Relaxed structures: WMoO6

Biaxial strain was applied to a sheet of WMoO6 in its plane. Positive strain is tensile. Only the atoms relaxed in the strained cells.

A sheet of WMoO6, -1.6% biaxial strain in its plane, relaxed in PBEsol (VASP):
8
Lattice="3.6747 0 0 0 3.6984 0 0 0 19.355" pbc="T T F"
O 0 0 6.455
Mo 0 0 8.126
O 0 1.849 8.447
O 1.837 0 8.674
O 0 0 10.659
O 1.837 1.849 10.865
W 1.837 0 11.212
O 1.837 0 12.912

A sheet of WMoO6, -0.8% biaxial strain in its plane, relaxed in PBEsol (VASP):
8
Lattice="3.7046 0 0 0 3.7285 0 0 0 19.355" pbc="T T F"
O 0 0 6.483
Mo 0 0 8.153
O 0 1.864 8.447
O 1.852 0 8.684
O 0 0 10.649
O 1.852 1.864 10.866
W 1.852 0 11.184
O 1.852 0 12.883

A sheet of WMoO6, +0.8% biaxial strain in its plane, relaxed in PBEsol (VASP):
8
Lattice="3.7643 0 0 0 3.7886 0 0 0 19.355" pbc="T T F"
O 0 0 6.531
Mo 0 0 8.2
O 0 1.894 8.452
O 1.882 0 8.698
O 0 0 10.636
O 1.882 1.894 10.864
W 1.882 0 11.136
O 1.882 0 12.834

A sheet of WMoO6, +1.6% biaxial strain in its plane, relaxed in PBEsol (VASP):
8
Lattice="3.7942 0 0 0 3.8187 0 0 0 19.355" pbc="T T F"
O 0 0 6.55
Mo 0 0 8.219
O 0 1.909 8.455
O 1.897 0 8.702
O 0 0 10.632
O 1.897 1.909 10.862
W 1.897 0 11.116
O 1.897 0 12.813
